Relaxed structures: MgLa2ZrO6

In MgLa2ZrO6, one Zr atom in 4 was replaced by Sc or Hf. All runs used one cell of 40 atoms, in which the atoms and the lattice relaxed.

MgLa2ZrO6 (P21/c), relaxed in r2SCAN:
{"group": "P2_1/c", "cell": {"a": 5.672, "b": 5.784, "c": 9.856, "beta": 124.86}, "sites": [["La", "4e", 0.2378, 0.0434, 0.7488], ["Mg", "2a", 0, 0, 0], ["O", "4e", 0.1549, 0.2036, 0.4499], ["O", "4e", 0.2431, 0.7062, 0.4472], ["O", "4e", 0.3478, 0.0313, 0.2507], ["Zr", "2d", 0.5, 0, 0.5]]}

MgLa2ZrO6 (P21/c), relaxed in r2SCAN+D3(BJ)-ATM:
{"group": "P2_1/c", "cell": {"a": 5.661, "b": 5.766, "c": 9.833, "beta": 124.88}, "sites": [["La", "4e", 0.2381, 0.0429, 0.7489], ["Mg", "2a", 0, 0, 0], ["O", "4e", 0.1551, 0.2041, 0.4502], ["O", "4e", 0.2432, 0.7061, 0.4477], ["O", "4e", 0.3468, 0.0305, 0.2504], ["Zr", "2d", 0.5, 0, 0.5]]}

Sc substituting for Zr in MgLa2ZrO6 (P21/c), 1 in 4, spin-polarized, relaxed in r2SCAN:
{"group": "P-1", "cell": {"a": 8.085, "b": 8.094, "c": 9.832, "alpha": 113.64, "beta": 113.58, "gamma": 91.1}, "sites": [["La", "2i", 0.1399, 0.1011, 0.7518], ["La", "2i", 0.1489, 0.6072, 0.7532], ["La", "2i", 0.3413, 0.8848, 0.2446], ["La", "2i", 0.3541, 0.407, 0.2477], ["Mg", "1a", 0, 0, 0], ["Mg", "1e", 0.5, 0.5, 0], ["Mg", "2i", 0.2517, 0.7521, 0.5028], ["O", "2i", 0.0187, 0.2243, 0.9493], ["O", "2i", 0.0256, 0.7319, 0.5536], ["O", "2i", 0.0936, 0.5645, 0.251], ["O", "2i", 0.1793, 0.9755, 0.4485], ["O", "2i", 0.1882, 0.1591, 0.25], ["O", "2i", 0.2256, 0.9291, 0.9503], ["O", "2i", 0.2749, 0.5697, 0.0491], ["O", "2i", 0.3099, 0.3432, 0.7496], ["O", "2i", 0.3212, 0.525, 0.5507], ["O", "2i", 0.4081, 0.9439, 0.7514], ["O", "2i", 0.4744, 0.7675, 0.4461], ["O", "2i", 0.4803, 0.2749, 0.0521], ["Sc", "1c", 0, 0.5, 0], ["Zr", "1d", 0.5, 0, 0], ["Zr", "2i", 0.25, 0.2508, 0.4992]]}

Sc substituting for Zr in MgLa2ZrO6 (P21/c), 1 in 4, spin-polarized, relaxed in PBEsol:
{"group": "P-1", "cell": {"a": 8.045, "b": 8.055, "c": 9.773, "alpha": 113.57, "beta": 113.54, "gamma": 91.23}, "sites": [["La", "2i", 0.1404, 0.0992, 0.7518], ["La", "2i", 0.1509, 0.6067, 0.7536], ["La", "2i", 0.339, 0.8853, 0.2443], ["La", "2i", 0.3534, 0.4086, 0.2477], ["Mg", "1a", 0, 0, 0], ["Mg", "1e", 0.5, 0.5, 0], ["Mg", "2i", 0.2516, 0.752, 0.5028], ["O", "2i", 0.0184, 0.2236, 0.9471], ["O", "2i", 0.0265, 0.7324, 0.5559], ["O", "2i", 0.0932, 0.5615, 0.2508], ["O", "2i", 0.1779, 0.9749, 0.447], ["O", "2i", 0.1913, 0.1596, 0.2503], ["O", "2i", 0.225, 0.9277, 0.9487], ["O", "2i", 0.2752, 0.5712, 0.0505], ["O", "2i", 0.3071, 0.3428, 0.7494], ["O", "2i", 0.323, 0.5257, 0.5526], ["O", "2i", 0.4088, 0.9468, 0.7516], ["O", "2i", 0.4735, 0.7668, 0.4439], ["O", "2i", 0.4808, 0.2756, 0.054], ["Sc", "1c", 0, 0.5, 0], ["Zr", "1d", 0.5, 0, 0], ["Zr", "2i", 0.2501, 0.2509, 0.4994]]}

Sc substituting for Zr in MgLa2ZrO6 (P21/c), 1 in 4, spin-polarized, relaxed in r2SCAN+D3(BJ)-ATM:
{"group": "P-1", "cell": {"a": 8.066, "b": 8.074, "c": 9.809, "alpha": 113.65, "beta": 113.62, "gamma": 91.04}, "sites": [["La", "2i", 0.1397, 0.1015, 0.7519], ["La", "2i", 0.1489, 0.6075, 0.7535], ["La", "2i", 0.3418, 0.8848, 0.2448], ["La", "2i", 0.3542, 0.4066, 0.2477], ["Mg", "1a", 0, 0, 0], ["Mg", "1e", 0.5, 0.5, 0], ["Mg", "2i", 0.2516, 0.7521, 0.5029], ["O", "2i", 0.0188, 0.2245, 0.9499], ["O", "2i", 0.0257, 0.7316, 0.5532], ["O", "2i", 0.0936, 0.5658, 0.2514], ["O", "2i", 0.1794, 0.9754, 0.4489], ["O", "2i", 0.1873, 0.1592, 0.2497], ["O", "2i", 0.2255, 0.9297, 0.9507], ["O", "2i", 0.2749, 0.5694, 0.0488], ["O", "2i", 0.311, 0.3432, 0.7499], ["O", "2i", 0.3211, 0.5253, 0.5506], ["O", "2i", 0.408, 0.943, 0.751], ["O", "2i", 0.4744, 0.7678, 0.4468], ["O", "2i", 0.4806, 0.2751, 0.0519], ["Sc", "1c", 0, 0.5, 0], ["Zr", "1d", 0.5, 0, 0], ["Zr", "2i", 0.25, 0.2508, 0.4992]]}

Hf substituting for Zr in MgLa2ZrO6 (P21/c), 1 in 4, relaxed in r2SCAN:
{"group": "P-1", "cell": {"a": 8.094, "b": 8.095, "c": 9.851, "alpha": 113.61, "beta": 113.6, "gamma": 91.09}, "sites": [["Hf", "1d", 0.5, 0, 0], ["La", "2i", 0.098, 0.1404, 0.7492], ["La", "2i", 0.1103, 0.6531, 0.7516], ["La", "2i", 0.3907, 0.8478, 0.2487], ["La", "2i", 0.4028, 0.3592, 0.2509], ["Mg", "1a", 0, 0, 0], ["Mg", "1e", 0.5, 0.5, 0], ["Mg", "2i", 0.2499, 0.7501, 0.5001], ["O", "2i", 0.0245, 0.8208, 0.5503], ["O", "2i", 0.0602, 0.5916, 0.2493], ["O", "2i", 0.0702, 0.7747, 0.0503], ["O", "2i", 0.1579, 0.1891, 0.2504], ["O", "2i", 0.2264, 0.0185, 0.9481], ["O", "2i", 0.2317, 0.5255, 0.553], ["O", "2i", 0.2689, 0.9748, 0.4477], ["O", "2i", 0.2756, 0.4822, 0.053], ["O", "2i", 0.3418, 0.3112, 0.7494], ["O", "2i", 0.4305, 0.7273, 0.9507], ["O", "2i", 0.439, 0.9088, 0.7521], ["O", "2i", 0.4758, 0.6796, 0.4506], ["Zr", "1c", 0, 0.5, 0], ["Zr", "2i", 0.25, 0.25, 0.4999]]}

Hf substituting for Zr in MgLa2ZrO6 (P21/c), 1 in 4, relaxed in PBEsol:
{"group": "P-1", "cell": {"a": 8.056, "b": 8.057, "c": 9.791, "alpha": 113.55, "beta": 113.54, "gamma": 91.24}, "sites": [["Hf", "1d", 0.5, 0, 0], ["La", "2i", 0.0958, 0.1411, 0.7489], ["La", "2i", 0.1094, 0.655, 0.7517], ["La", "2i", 0.3914, 0.8456, 0.2486], ["La", "2i", 0.4048, 0.3586, 0.2511], ["Mg", "1a", 0, 0, 0], ["Mg", "1e", 0.5, 0.5, 0], ["Mg", "2i", 0.2499, 0.7501, 0.5001], ["O", "2i", 0.0251, 0.8224, 0.5518], ["O", "2i", 0.0574, 0.5911, 0.2491], ["O", "2i", 0.0719, 0.7752, 0.0519], ["O", "2i", 0.1584, 0.1921, 0.2506], ["O", "2i", 0.2253, 0.0181, 0.9459], ["O", "2i", 0.2322, 0.5263, 0.555], ["O", "2i", 0.2683, 0.974, 0.4455], ["O", "2i", 0.2763, 0.4826, 0.055], ["O", "2i", 0.3412, 0.3083, 0.7492], ["O", "2i", 0.4287, 0.7263, 0.949], ["O", "2i", 0.4419, 0.9092, 0.752], ["O", "2i", 0.4751, 0.6779, 0.4489], ["Zr", "1c", 0, 0.5, 0], ["Zr", "2i", 0.25, 0.25, 0.4999]]}

Hf substituting for Zr in MgLa2ZrO6 (P21/c), 1 in 4, relaxed in r2SCAN+D3(BJ)-ATM:
{"group": "P-1", "cell": {"a": 8.074, "b": 8.075, "c": 9.828, "alpha": 113.63, "beta": 113.63, "gamma": 91.03}, "sites": [["Hf", "1d", 0.5, 0, 0], ["La", "2i", 0.0983, 0.1403, 0.7492], ["La", "2i", 0.1104, 0.6527, 0.7516], ["La", "2i", 0.3906, 0.8482, 0.2488], ["La", "2i", 0.4024, 0.3593, 0.2509], ["Mg", "1a", 0, 0, 0], ["Mg", "1e", 0.5, 0.5, 0], ["Mg", "2i", 0.2499, 0.7501, 0.5001], ["O", "2i", 0.0246, 0.8205, 0.55], ["O", "2i", 0.0611, 0.5917, 0.2496], ["O", "2i", 0.0698, 0.7748, 0.0501], ["O", "2i", 0.1578, 0.1883, 0.2501], ["O", "2i", 0.2263, 0.0185, 0.9486], ["O", "2i", 0.2316, 0.5256, 0.5525], ["O", "2i", 0.2689, 0.9747, 0.4481], ["O", "2i", 0.2757, 0.4822, 0.0525], ["O", "2i", 0.3419, 0.3121, 0.7498], ["O", "2i", 0.4308, 0.7271, 0.951], ["O", "2i", 0.4381, 0.9087, 0.7517], ["O", "2i", 0.4756, 0.6799, 0.4509], ["Zr", "1c", 0, 0.5, 0], ["Zr", "2i", 0.25, 0.25, 0.4999]]}
